Crystal record: CaPdLiZn (R3m)

CaPdLiZn was derived from CaPdCuZn (R3m) by replacing Cu by Li.

Method
We optimised the atoms and lattice with plane-wave r2SCAN, keeping the symmetry. For comparison we relaxed it with the hybrid HSE06.

Computing times, on virtual CPUs of a shared AMD EPYC server
Method | k-points | One run
r2SCAN | 11×11×11 | 75 s on 1 CPU
r2SCAN+SOC | 11×11×11 | 2.2 min on 1 CPU
HSE06 | 9×9×9 | 46 s on 6 CPUs
One run is the wall time to compute the 4-atom cell from scratch, at fixed geometry with those k-points, plus any analysis of its bands, orbitals and charges, which differs between methods.

The plasma energy is the unscreened one, from the bands' slopes on the Fermi surface, which was sampled on a fine grid of its own, and not on the k-mesh. It is not the plasmon's energy, which is shifted by transitions between bands. Among metals that have been measured, Drude fits to optical data mostly come within 10% of such values for simple and noble metals. They are up to about 40% lower for transition metals and their compounds, and lower still for strongly correlated ones. The mean over directions is a root mean square. The resistivity is only the part that phonons cause in a perfect, ordered crystal, by the Boltzmann equation with harmonic phonons and no thermal expansion. In tests, half of 74 compounds measured 1.1 to 2 times r2SCAN's value, or 1.2 to 2.1 times PBEsol's, in part from their defects. A quarter measured more, carbides often several times as much, and a few about a third less than was computed. The mean over directions is the inverse of the mean conductivity, and is near a polycrystal's value. HSE06 tends to make a metal's bands too wide and its moments too large, so a GGA is often nearer to measurement.

Structure
The crystal is trigonal (R3m). Its primitive cell in extended XYZ format, in Å:
4
Lattice="2.1891 3.7916 0 -2.1891 3.7916 0 0 -2.5277 4.9121" pbc="T T T"
Ca 0 0 0.107
Li 0 0 3.033
Zn 0 2.528 2.214
Pd 0 5.055 1.983

Stability
At 0 K, r2SCAN finds no imaginary vibration in a supercell of 256 atoms.

Properties
Property | Method and value
Formation energy (eV/atom) | r2SCAN gives −0.439, HSE06 gives −0.482
Volume per atom (Å³) | r2SCAN gives 20.39, HSE06 gives 20.95
Resistivity from phonons at 300 K (mean over directions), in μΩ cm | r2SCAN gives 21.9
Drude plasma energy (mean over directions), in eV | r2SCAN gives 5.56

It has no band gap in r2SCAN. It has none in HSE06 either.